Relaxed structures: NbIr

The amount of W in NbIr was varied, by putting it in place of one Nb atom in cells of 48, 32 and 16 atoms. In each cell the atoms and the lattice relaxed.

NbIr (P4/mmm), relaxed in vdW-DF-cx (Quantum ESPRESSO):
{"group": "P4/mmm", "cell": {"a": 2.844, "c": 3.859}, "sites": [["Ir", "1d", 0.5, 0.5, 0.5], ["Nb", "1a", 0, 0, 0]]}

NbIr (P4/mmm), relaxed in LAK (VASP):
{"group": "P4/mmm", "cell": {"a": 2.898, "c": 3.889}, "sites": [["Ir", "1d", 0.5, 0.5, 0.5], ["Nb", "1a", 0, 0, 0]]}

W substituting for Nb in NbIr (P4/mmm), 4.17% W, relaxed in r2SCAN (our DFT code):
{"group": "Fmmm", "cell": {"a": 11.442, "b": 15.476, "c": 17.135}, "sites": [["Ir", "32p", 0.1236, 0.1255, 0.0827], ["Ir", "32p", 0.1248, 0.1247, 0.2496], ["Ir", "32p", 0.1258, 0.1228, 0.4168], ["Nb", "4b", 0, 0, 0.5], ["Nb", "8e", 0.25, 0.25, 0], ["Nb", "8g", 0.24, 0, 0], ["Nb", "8h", 0, 0.2469, 0.5], ["Nb", "8i", 0, 0, 0.1624], ["Nb", "8i", 0, 0, 0.3314], ["Nb", "16j", 0.25, 0.25, 0.1666], ["Nb", "16m", 0, 0.2489, 0.3337], ["Nb", "16n", 0.2486, 0, 0.1671], ["W", "4a", 0, 0, 0]]}

W substituting for Nb in NbIr (P4/mmm), 4.17% W, relaxed in PBEsol (our DFT code):
{"group": "Fmmm", "cell": {"a": 11.357, "b": 15.434, "c": 17.005}, "sites": [["Ir", "32p", 0.1237, 0.125, 0.0827], ["Ir", "32p", 0.1248, 0.1247, 0.2496], ["Ir", "32p", 0.1257, 0.1238, 0.4168], ["Nb", "4b", 0, 0, 0.5], ["Nb", "8e", 0.25, 0.25, 0], ["Nb", "8g", 0.2426, 0, 0], ["Nb", "8h", 0, 0.2476, 0.5], ["Nb", "8i", 0, 0, 0.1632], ["Nb", "8i", 0, 0, 0.3324], ["Nb", "16j", 0.25, 0.25, 0.1667], ["Nb", "16m", 0, 0.2492, 0.3335], ["Nb", "16n", 0.2497, 0, 0.1669], ["W", "4a", 0, 0, 0]]}

W substituting for Nb in NbIr (P4/mmm), 4.17% W, relaxed in HSE06 (our DFT code):
{"group": "Fmmm", "cell": {"a": 11.571, "b": 15.048, "c": 17.274}, "sites": [["Ir", "32p", 0.1214, 0.1272, 0.0822], ["Ir", "32p", 0.1248, 0.1351, 0.2497], ["Ir", "32p", 0.1273, 0.1101, 0.4159], ["Nb", "4b", 0, 0, 0.5], ["Nb", "8e", 0.25, 0.25, 0], ["Nb", "8g", 0.2274, 0, 0], ["Nb", "8h", 0, 0.2389, 0.5], ["Nb", "8i", 0, 0, 0.1624], ["Nb", "8i", 0, 0, 0.3161], ["Nb", "16j", 0.25, 0.25, 0.1557], ["Nb", "16m", 0, 0.2447, 0.3443], ["Nb", "16n", 0.237, 0, 0.1741], ["W", "4a", 0, 0, 0]]}

W substituting for Nb in NbIr (P4/mmm), 6.25% W, relaxed in r2SCAN (our DFT code):
{"group": "I4/mmm", "cell": {"a": 8.079, "c": 15.482}, "sites": [["Ir", "16n", 0, 0.248, 0.1257], ["Ir", "16n", 0, 0.2501, 0.3783], ["Nb", "2b", 0, 0, 0.5], ["Nb", "4c", 0, 0.5, 0], ["Nb", "4d", 0, 0.5, 0.25], ["Nb", "4e", 0, 0, 0.2531], ["Nb", "8f", 0.25, 0.25, 0.25], ["Nb", "8h", 0.2391, 0.2391, 0], ["W", "2a", 0, 0, 0]]}

W substituting for Nb in NbIr (P4/mmm), 6.25% W, relaxed in PBEsol (our DFT code):
{"group": "I4/mmm", "cell": {"a": 8.014, "c": 15.452}, "sites": [["Ir", "16n", 0, 0.2479, 0.1252], ["Ir", "16n", 0, 0.2504, 0.377], ["Nb", "2b", 0, 0, 0.5], ["Nb", "4c", 0, 0.5, 0], ["Nb", "4d", 0, 0.5, 0.25], ["Nb", "4e", 0, 0, 0.2526], ["Nb", "8f", 0.25, 0.25, 0.25], ["Nb", "8h", 0.242, 0.242, 0], ["W", "2a", 0, 0, 0]]}

W substituting for Nb in NbIr (P4/mmm), 6.25% W, relaxed in HSE06 (our DFT code):
{"group": "I4/mmm", "cell": {"a": 8.054, "c": 15.39}, "sites": [["Ir", "16n", 0, 0.2483, 0.1263], ["Ir", "16n", 0, 0.2497, 0.38], ["Nb", "2b", 0, 0, 0.5], ["Nb", "4c", 0, 0.5, 0], ["Nb", "4d", 0, 0.5, 0.25], ["Nb", "4e", 0, 0, 0.2537], ["Nb", "8f", 0.25, 0.25, 0.25], ["Nb", "8h", 0.2361, 0.2361, 0], ["W", "2a", 0, 0, 0]]}

W substituting for Nb in NbIr (P4/mmm), 12.5% W, relaxed in r2SCAN (our DFT code):
{"group": "I4/mmm", "cell": {"a": 8.091, "c": 7.703}, "sites": [["Ir", "16n", 0, 0.2486, 0.2559], ["Nb", "2b", 0, 0, 0.5], ["Nb", "4c", 0, 0.5, 0], ["Nb", "8h", 0.2368, 0.2368, 0], ["W", "2a", 0, 0, 0]]}

W substituting for Nb in NbIr (P4/mmm), 12.5% W, relaxed in PBEsol (our DFT code):
{"group": "I4/mmm", "cell": {"a": 8.011, "c": 7.715}, "sites": [["Ir", "16n", 0, 0.2486, 0.2531], ["Nb", "2b", 0, 0, 0.5], ["Nb", "4c", 0, 0.5, 0], ["Nb", "8h", 0.2405, 0.2405, 0], ["W", "2a", 0, 0, 0]]}

W substituting for Nb in NbIr (P4/mmm), 12.5% W, relaxed in vdW-DF-cx (Quantum ESPRESSO):
{"group": "I4/mmm", "cell": {"a": 8.016, "c": 7.725}, "sites": [["Ir", "16n", 0, 0.2486, 0.2531], ["Nb", "2b", 0, 0, 0.5], ["Nb", "4c", 0, 0.5, 0], ["Nb", "8h", 0.2407, 0.2407, 0], ["W", "2a", 0, 0, 0]]}

W substituting for Nb in NbIr (P4/mmm), 12.5% W, relaxed in LAK (VASP):
{"group": "I4/mmm", "cell": {"a": 8.201, "c": 7.73}, "sites": [["Ir", "16n", 0, 0.2485, 0.2575], ["Nb", "2b", 0, 0, 0.5], ["Nb", "4c", 0, 0.5, 0], ["Nb", "8h", 0.2351, 0.2351, 0], ["W", "2a", 0, 0, 0]]}

W substituting for Nb in NbIr (P4/mmm), 12.5% W, relaxed in HSE06 (our DFT code):
{"group": "I4/mmm", "cell": {"a": 8.074, "c": 7.647}, "sites": [["Ir", "16n", 0, 0.2487, 0.258], ["Nb", "2b", 0, 0, 0.5], ["Nb", "4c", 0, 0.5, 0], ["Nb", "8h", 0.2343, 0.2343, 0], ["W", "2a", 0, 0, 0]]}
